Tetragonal TiNbNi from first principles

The starting structure is a calculated one from the Alexandria database (agm002027813).

How was it computed?
Structure relaxed by r2SCAN in our DFT code. Relaxed separately: PBEsol (our DFT code).

Computing times, on virtual CPUs of a shared AMD EPYC server
Method | k-points | One run
r2SCAN (our DFT code) | 14×14×14 | 53 s on 1 CPU
PBEsol (our DFT code) | 14×14×14 | 46 s on 1 CPU
r2SCAN+rVV10 (our DFT code) | 14×14×14 | 31 s on 1 CPU
HSE06 (our DFT code) | 11×11×11 | 55 s on 6 CPUs
RPA@r2SCAN (VASP) | n/a | not given
One run is the wall time to compute the 3-atom cell from scratch, at fixed geometry with those k-points, plus any analysis of its bands, orbitals and charges, which differs between methods. The RPA's time for a cell covers about twenty starts of its program, on the primitive cell and several k-meshes, which count as one run.

The properties listed below are for a state with no moment on Ni. The plasma energy is the unscreened one, from the bands' slopes on the Fermi surface, which was sampled on a fine grid of its own, and not on the k-mesh. It is not the plasmon's energy, which is shifted by transitions between bands. Among metals that have been measured, Drude fits to optical data mostly come within 10% of such values for simple and noble metals. They are up to about 40% lower for transition metals and their compounds, and lower still for strongly correlated ones. The mean over directions is a root mean square. The product ρλ of resistivity and mean free path follows from the Fermi surface alone, which was sampled on a fine grid of its own, and not on the k-mesh. It assumes one mean free path λ for all electrons, and gives neither ρ nor λ by itself. The smaller it is, the less resistivity a thin film's or wire's surfaces add. As a guide to real films it is rough: among metals that have been measured, fits to resistivity against thickness match it for some, and are larger for most, at times tenfold. The mean over directions is a harmonic one.

Where are the atoms?
{"space_group": "I4mm (No. 107)", "abc_angstrom": [2.933, 2.933, 10.533], "angles": [90, 90, 90], "sites": [["Ti", "2a", 0, 0, 0.9987], ["Ni", "2a", 0, 0, 0.3674], ["Nb", "2a", 0, 0, 0.6915]]}

What is known of its stability?
At 0 K, PBEsol finds an imaginary vibration in a supercell of 375 atoms, which may only come from too few k-points. The RPA's numerical error is about 5 meV per atom in a crystal with a clear gap and 15 in one without, or at times three times that, so it doesn't resolve smaller differences. Its formation energies count from magnetic elements whose own energies can be 0.1 to 0.2 eV per atom off. In RPA@r2SCAN (VASP), at the r2SCAN geometry, this crystal's formation energy from the elements is −0.169 eV/atom.

What does the calculation predict?
Method | Formation energy (eV/atom) | Volume per atom (Å³) | Drude plasma energy (mean over directions), in eV | Resistivity times mean free path, ρλ (mean over directions), in 10⁻¹⁶ Ω m²
r2SCAN | −0.181 | 15.10 | 4.02 | 12.5
PBEsol | −0.188 | 14.75 | 4.47 | 9.8

It has no band gap in r2SCAN, and the states at the Fermi level are mainly Ti d and Nb d. It has none in HSE06 either.